Relaxed structures: YCuMnGe2

A uniaxial stress strained YCuMnGe2 along [110]. Positive strain is tensile. The atoms and the rest of the lattice relaxed, so that the only stress is the imposed one.

YCuMnGe2 (I-4m2), spin-polarized, relaxed in LDA (GPAW):
{"group": "I-4m2", "cell": {"a": 3.943, "c": 10.326}, "sites": [["Cu", "2d", 0, 0.5, 0.75], ["Ge", "4e", 0, 0, 0.3799], ["Mn", "2c", 0, 0.5, 0.25], ["Y", "2a", 0, 0, 0]]}

YCuMnGe2 (I-4m2), spin-polarized, relaxed in r2SCAN+rVV10 (our DFT code):
{"group": "I-4m2", "cell": {"a": 4.037, "c": 10.579}, "sites": [["Cu", "2d", 0, 0.5, 0.75], ["Ge", "4e", 0, 0, 0.3829], ["Mn", "2c", 0, 0.5, 0.25], ["Y", "2a", 0, 0, 0]]}

YCuMnGe2 (I-4m2), spin-polarized, relaxed in HISS (our DFT code):
{"group": "I-4m2", "cell": {"a": 4.083, "c": 10.788}, "sites": [["Cu", "2d", 0, 0.5, 0.75], ["Ge", "4e", 0, 0, 0.3866], ["Mn", "2c", 0, 0.5, 0.25], ["Y", "2a", 0, 0, 0]]}

YCuMnGe2 (I-4m2), spin-polarized, relaxed in HSE06 (our DFT code):
{"group": "I-4m2", "cell": {"a": 4.083, "c": 10.773}, "sites": [["Cu", "2d", 0, 0.5, 0.75], ["Ge", "4e", 0, 0, 0.3854], ["Mn", "2c", 0, 0.5, 0.25], ["Y", "2a", 0, 0, 0]]}

YCuMnGe2 (I-4m2), -1.5% uniaxial strain along [110], spin-polarized, relaxed in r2SCAN (our DFT code):
{"group": "F222", "cell": {"a": 5.646, "b": 5.752, "c": 10.669}, "sites": [["Cu", "4d", 0.25, 0.25, 0.75], ["Ge", "8g", 0, 0, 0.3834], ["Mn", "4c", 0.25, 0.25, 0.25], ["Y", "4a", 0, 0, 0]]}

YCuMnGe2 (I-4m2), -1.5% uniaxial strain along [110], spin-polarized, relaxed in PBEsol (our DFT code):
{"group": "F222", "cell": {"a": 5.561, "b": 5.655, "c": 10.505}, "sites": [["Cu", "4d", 0.25, 0.25, 0.75], ["Ge", "8g", 0, 0, 0.3814], ["Mn", "4c", 0.25, 0.25, 0.25], ["Y", "4a", 0, 0, 0]]}

YCuMnGe2 (I-4m2), -1.5% uniaxial strain along [110], spin-polarized, relaxed in r2SCAN+rVV10 (our DFT code):
{"group": "F222", "cell": {"a": 5.624, "b": 5.728, "c": 10.632}, "sites": [["Cu", "4d", 0.25, 0.25, 0.75], ["Ge", "8g", 0, 0, 0.3834], ["Mn", "4c", 0.25, 0.25, 0.25], ["Y", "4a", 0, 0, 0]]}

YCuMnGe2 (I-4m2), -1.5% uniaxial strain along [110], spin-polarized, relaxed in HISS (our DFT code):
{"group": "F222", "cell": {"a": 5.688, "b": 5.792, "c": 10.834}, "sites": [["Cu", "4d", 0.25, 0.25, 0.75], ["Ge", "8g", 0, 0, 0.387], ["Mn", "4c", 0.25, 0.25, 0.25], ["Y", "4a", 0, 0, 0]]}

YCuMnGe2 (I-4m2), -1.5% uniaxial strain along [110], spin-polarized, relaxed in HSE06 (our DFT code):
{"group": "F222", "cell": {"a": 5.688, "b": 5.794, "c": 10.819}, "sites": [["Cu", "4d", 0.25, 0.25, 0.75], ["Ge", "8g", 0, 0, 0.3858], ["Mn", "4c", 0.25, 0.25, 0.25], ["Y", "4a", 0, 0, 0]]}

YCuMnGe2 (I-4m2), -0.75% uniaxial strain along [110], spin-polarized, relaxed in r2SCAN (our DFT code):
{"group": "F222", "cell": {"a": 5.689, "b": 5.742, "c": 10.642}, "sites": [["Cu", "4d", 0.25, 0.25, 0.75], ["Ge", "8g", 0, 0, 0.3831], ["Mn", "4c", 0.25, 0.25, 0.25], ["Y", "4a", 0, 0, 0]]}

YCuMnGe2 (I-4m2), -0.75% uniaxial strain along [110], spin-polarized, relaxed in PBEsol (our DFT code):
{"group": "F222", "cell": {"a": 5.604, "b": 5.65, "c": 10.47}, "sites": [["Cu", "4d", 0.25, 0.25, 0.75], ["Ge", "8g", 0, 0, 0.3811], ["Mn", "4c", 0.25, 0.25, 0.25], ["Y", "4a", 0, 0, 0]]}

YCuMnGe2 (I-4m2), -0.75% uniaxial strain along [110], spin-polarized, relaxed in r2SCAN+rVV10 (our DFT code):
{"group": "F222", "cell": {"a": 5.667, "b": 5.718, "c": 10.605}, "sites": [["Cu", "4d", 0.25, 0.25, 0.75], ["Ge", "8g", 0, 0, 0.3832], ["Mn", "4c", 0.25, 0.25, 0.25], ["Y", "4a", 0, 0, 0]]}

YCuMnGe2 (I-4m2), -0.75% uniaxial strain along [110], spin-polarized, relaxed in HISS (our DFT code):
{"group": "F222", "cell": {"a": 5.732, "b": 5.783, "c": 10.81}, "sites": [["Cu", "4d", 0.25, 0.25, 0.75], ["Ge", "8g", 0, 0, 0.3868], ["Mn", "4c", 0.25, 0.25, 0.25], ["Y", "4a", 0, 0, 0]]}

YCuMnGe2 (I-4m2), -0.75% uniaxial strain along [110], spin-polarized, relaxed in HSE06 (our DFT code):
{"group": "F222", "cell": {"a": 5.731, "b": 5.784, "c": 10.795}, "sites": [["Cu", "4d", 0.25, 0.25, 0.75], ["Ge", "8g", 0, 0, 0.3856], ["Mn", "4c", 0.25, 0.25, 0.25], ["Y", "4a", 0, 0, 0]]}

YCuMnGe2 (I-4m2), +0.75% uniaxial strain along [110], spin-polarized, relaxed in r2SCAN (our DFT code):
{"group": "F222", "cell": {"a": 5.722, "b": 5.775, "c": 10.592}, "sites": [["Cu", "4c", 0.25, 0.25, 0.25], ["Ge", "8g", 0, 0, 0.3827], ["Mn", "4d", 0.25, 0.25, 0.75], ["Y", "4a", 0, 0, 0]]}

YCuMnGe2 (I-4m2), +0.75% uniaxial strain along [110], spin-polarized, relaxed in PBEsol (our DFT code):
{"group": "F222", "cell": {"a": 5.641, "b": 5.688, "c": 10.402}, "sites": [["Cu", "4c", 0.25, 0.25, 0.25], ["Ge", "8g", 0, 0, 0.3804], ["Mn", "4d", 0.25, 0.25, 0.75], ["Y", "4a", 0, 0, 0]]}

YCuMnGe2 (I-4m2), +0.75% uniaxial strain along [110], spin-polarized, relaxed in r2SCAN+rVV10 (our DFT code):
{"group": "F222", "cell": {"a": 5.7, "b": 5.753, "c": 10.554}, "sites": [["Cu", "4c", 0.25, 0.25, 0.25], ["Ge", "8g", 0, 0, 0.3827], ["Mn", "4d", 0.25, 0.25, 0.75], ["Y", "4a", 0, 0, 0]]}

YCuMnGe2 (I-4m2), +0.75% uniaxial strain along [110], spin-polarized, relaxed in HISS (our DFT code):
{"group": "F222", "cell": {"a": 5.764, "b": 5.818, "c": 10.763}, "sites": [["Cu", "4c", 0.25, 0.25, 0.25], ["Ge", "8g", 0, 0, 0.3864], ["Mn", "4d", 0.25, 0.25, 0.75], ["Y", "4a", 0, 0, 0]]}

YCuMnGe2 (I-4m2), +0.75% uniaxial strain along [110], spin-polarized, relaxed in HSE06 (our DFT code):
{"group": "F222", "cell": {"a": 5.763, "b": 5.818, "c": 10.751}, "sites": [["Cu", "4c", 0.25, 0.25, 0.25], ["Ge", "8g", 0, 0, 0.3851], ["Mn", "4d", 0.25, 0.25, 0.75], ["Y", "4a", 0, 0, 0]]}

YCuMnGe2 (I-4m2), +1.5% uniaxial strain along [110], spin-polarized, relaxed in r2SCAN (our DFT code):
{"group": "F222", "cell": {"a": 5.712, "b": 5.818, "c": 10.568}, "sites": [["Cu", "4c", 0.25, 0.25, 0.25], ["Ge", "8g", 0, 0, 0.3824], ["Mn", "4d", 0.25, 0.25, 0.75], ["Y", "4a", 0, 0, 0]]}

YCuMnGe2 (I-4m2), +1.5% uniaxial strain along [110], spin-polarized, relaxed in PBEsol (our DFT code):
{"group": "F222", "cell": {"a": 5.636, "b": 5.731, "c": 10.37}, "sites": [["Cu", "4c", 0.25, 0.25, 0.25], ["Ge", "8g", 0, 0, 0.3801], ["Mn", "4d", 0.25, 0.25, 0.75], ["Y", "4a", 0, 0, 0]]}

YCuMnGe2 (I-4m2), +1.5% uniaxial strain along [110], spin-polarized, relaxed in LDA (GPAW):
{"group": "F222", "cell": {"a": 5.568, "b": 5.66, "c": 10.258}, "sites": [["Cu", "4c", 0.25, 0.25, 0.25], ["Ge", "8g", 0, 0, 0.3792], ["Mn", "4d", 0.25, 0.25, 0.75], ["Y", "4a", 0, 0, 0]]}

YCuMnGe2 (I-4m2), +1.5% uniaxial strain along [110], spin-polarized, relaxed in r2SCAN+rVV10 (our DFT code):
{"group": "F222", "cell": {"a": 5.69, "b": 5.795, "c": 10.529}, "sites": [["Cu", "4c", 0.25, 0.25, 0.25], ["Ge", "8g", 0, 0, 0.3824], ["Mn", "4d", 0.25, 0.25, 0.75], ["Y", "4a", 0, 0, 0]]}

YCuMnGe2 (I-4m2), +1.5% uniaxial strain along [110], spin-polarized, relaxed in HISS (our DFT code):
{"group": "F222", "cell": {"a": 5.755, "b": 5.862, "c": 10.741}, "sites": [["Cu", "4c", 0.25, 0.25, 0.25], ["Ge", "8g", 0, 0, 0.3861], ["Mn", "4d", 0.25, 0.25, 0.75], ["Y", "4a", 0, 0, 0]]}

YCuMnGe2 (I-4m2), +1.5% uniaxial strain along [110], spin-polarized, relaxed in HSE06 (our DFT code):
{"group": "F222", "cell": {"a": 5.753, "b": 5.861, "c": 10.728}, "sites": [["Cu", "4c", 0.25, 0.25, 0.25], ["Ge", "8g", 0, 0, 0.3849], ["Mn", "4d", 0.25, 0.25, 0.75], ["Y", "4a", 0, 0, 0]]}

YCuMnGe2 (I-4m2), +1.5% uniaxial strain along [110], other dimensions held, spin-polarized, relaxed in r2SCAN (our DFT code):
{"group": "F222", "cell": {"a": 5.732, "b": 5.818, "c": 10.617}, "sites": [["Cu", "4c", 0.25, 0.25, 0.25], ["Ge", "8g", 0, 0, 0.3825], ["Mn", "4d", 0.25, 0.25, 0.75], ["Y", "4a", 0, 0, 0]]}

YCuMnGe2 (I-4m2), +1.5% uniaxial strain along [110], other dimensions held, spin-polarized, relaxed in PBEsol (our DFT code):
{"group": "F222", "cell": {"a": 5.646, "b": 5.731, "c": 10.435}, "sites": [["Cu", "4c", 0.25, 0.25, 0.25], ["Ge", "8g", 0, 0, 0.3803], ["Mn", "4d", 0.25, 0.25, 0.75], ["Y", "4a", 0, 0, 0]]}

YCuMnGe2 (I-4m2), +1.5% uniaxial strain along [110], other dimensions held, spin-polarized, relaxed in r2SCAN+rVV10 (our DFT code):
{"group": "F222", "cell": {"a": 5.71, "b": 5.795, "c": 10.577}, "sites": [["Cu", "4c", 0.25, 0.25, 0.25], ["Ge", "8g", 0, 0, 0.3825], ["Mn", "4d", 0.25, 0.25, 0.75], ["Y", "4a", 0, 0, 0]]}

YCuMnGe2 (I-4m2), +1.5% uniaxial strain along [110], other dimensions held, spin-polarized, relaxed in HISS (our DFT code):
{"group": "F222", "cell": {"a": 5.775, "b": 5.862, "c": 10.786}, "sites": [["Cu", "4c", 0.25, 0.25, 0.25], ["Ge", "8g", 0, 0, 0.3863], ["Mn", "4d", 0.25, 0.25, 0.75], ["Y", "4a", 0, 0, 0]]}

YCuMnGe2 (I-4m2), +1.5% uniaxial strain along [110], other dimensions held, spin-polarized, relaxed in HSE06 (our DFT code):
{"group": "F222", "cell": {"a": 5.774, "b": 5.861, "c": 10.772}, "sites": [["Cu", "4c", 0.25, 0.25, 0.25], ["Ge", "8g", 0, 0, 0.385], ["Mn", "4d", 0.25, 0.25, 0.75], ["Y", "4a", 0, 0, 0]]}
